Relaxed structures: TaNO

A uniaxial stress strained TaNO along [010]. Positive strain is tensile. The atoms and the rest of the lattice relaxed, so that the only stress is the imposed one.

TaNO (C2/m), -0.5% uniaxial strain along [010], relaxed in PBEsol (VASP):
{"group": "C2/m", "cell": {"a": 13.087, "b": 3.847, "c": 6.704, "beta": 107.68}, "sites": [["N", "4i", 0.0542, 0.5, 0.8626], ["N", "4i", 0.2415, 0, 0.8529], ["O", "4i", 0.1358, 0, 0.2098], ["O", "4i", 0.1403, 0.5, 0.5058], ["Ta", "4i", 0.1022, 0.5, 0.2051], ["Ta", "4i", 0.1892, 0.5, 0.805]]}

TaNO (C2/m), -1% uniaxial strain along [010], relaxed in PBEsol (VASP):
{"group": "C2/m", "cell": {"a": 13.119, "b": 3.827, "c": 6.711, "beta": 107.74}, "sites": [["N", "4i", 0.0541, 0.5, 0.8632], ["N", "4i", 0.2418, 0, 0.8529], ["O", "4i", 0.1367, 0, 0.2112], ["O", "4i", 0.1392, 0.5, 0.5059], ["Ta", "4i", 0.102, 0.5, 0.2052], ["Ta", "4i", 0.1886, 0.5, 0.8047]]}

TaNO (C2/m), -1.5% uniaxial strain along [010], relaxed in PBEsol (VASP):
{"group": "C2/m", "cell": {"a": 13.152, "b": 3.808, "c": 6.717, "beta": 107.8}, "sites": [["N", "4i", 0.054, 0.5, 0.8636], ["N", "4i", 0.2421, 0, 0.8531], ["O", "4i", 0.1375, 0, 0.2121], ["O", "4i", 0.1382, 0.5, 0.5059], ["Ta", "4i", 0.1017, 0.5, 0.2053], ["Ta", "4i", 0.188, 0.5, 0.8044]]}

TaNO (C2/m), -1.5% uniaxial strain along [010], other dimensions held, relaxed in PBEsol (VASP):
{"group": "C2/m", "cell": {"a": 13.056, "b": 3.808, "c": 6.698, "beta": 107.63}, "sites": [["N", "4i", 0.0543, 0.5, 0.8639], ["N", "4i", 0.2418, 0, 0.8531], ["O", "4i", 0.1374, 0, 0.2124], ["O", "4i", 0.1383, 0.5, 0.5056], ["Ta", "4i", 0.1018, 0.5, 0.205], ["Ta", "4i", 0.1887, 0.5, 0.8038]]}
